NbCoPd (Imm2)

NbCoPd was modelled from NbPd2 (Immm) by replacing 50% of the Pd by Co in an ordered pattern.

How was it computed?
Our DFT code relaxed the cell in r2SCAN, with our DFT code's soft PAW datasets, plane waves to 500 eV, Gaussian smearing of 0.1 eV. That geometry also served for RPA@r2SCAN (VASP). A copy was also relaxed with PBEsol (our DFT code) and SCAN+rVV10 (VASP).

Computing times, on virtual CPUs of a shared AMD EPYC server
Method | k-points | One run
r2SCAN (our DFT code) | 12×12×12 | 67 s on 1 CPU
r2SCAN (VASP) | 12×12×12 | not given
PBEsol (our DFT code) | 12×12×12 | 38 s on 1 CPU
r2SCAN+rVV10 (our DFT code) | 12×12×12 | 37 s on 1 CPU
SCAN+rVV10 (VASP) | 12×12×12 | not given
HSE06 (our DFT code) | 10×10×10 | 61 s on 4 CPUs
RPA@r2SCAN (VASP) | n/a | not given
One run is the wall time to compute the 3-atom cell from scratch, at fixed geometry with those k-points, plus any analysis of its bands, orbitals and charges, which differs between methods. The RPA's time for a cell covers about twenty starts of its program, on the primitive cell and several k-meshes, which count as one run.

The properties listed below are for a state with no moment on Co. The RPA's numerical error is about 5 meV per atom in a crystal with a clear gap and 15 in one without, or at times three times that, so it doesn't resolve smaller differences. Its formation energies count from magnetic elements whose own energies can be 0.1 to 0.2 eV per atom off. SCAN+rVV10 is the meta-GGA SCAN with nonlocal correlation for dispersion forces. The density of states is a broadened average over interpolated bands, and can be 20% or more from the value at the Fermi level itself.

Where are the atoms?
Orthorhombic, Imm2 (No. 44), with a = 3.076 Å, b = 3.260 Å, c = 8.613 Å
Nb 2a (0, 0, 0.017)
Co 2a (0, 0, 0.651)
Pd 2a (0, 0, 0.332)

What does the calculation predict?
Property | Method and value
Formation energy (eV/atom) | r2SCAN gives −0.092, PBEsol gives −0.190, RPA@r2SCAN gives −0.160, SCAN+rVV10 gives −0.140
Volume per atom (Å³) | r2SCAN gives 14.39, PBEsol gives 14.12, SCAN+rVV10 gives 14.16
Bulk modulus (GPa) | PBEsol gives 213
Density of states at E_F (states/eV per atom) | r2SCAN gives 0.64, PBEsol gives 0.69, SCAN+rVV10 gives 0.61
Shear modulus (GPa) | PBEsol gives 57
Debye temperature from elasticity (K) | PBEsol gives 329
Highest phonon at Γ (cm⁻¹) | r2SCAN gives 237, PBEsol gives 233

It has no band gap in r2SCAN.

What is known of its stability?
At 0 K, r2SCAN finds no imaginary vibration at the zone centre. The hybrid HSE06 in our DFT code and the machine-learned potential PET-OMat-S relax the crystal into a higher symmetry, or very nearly so.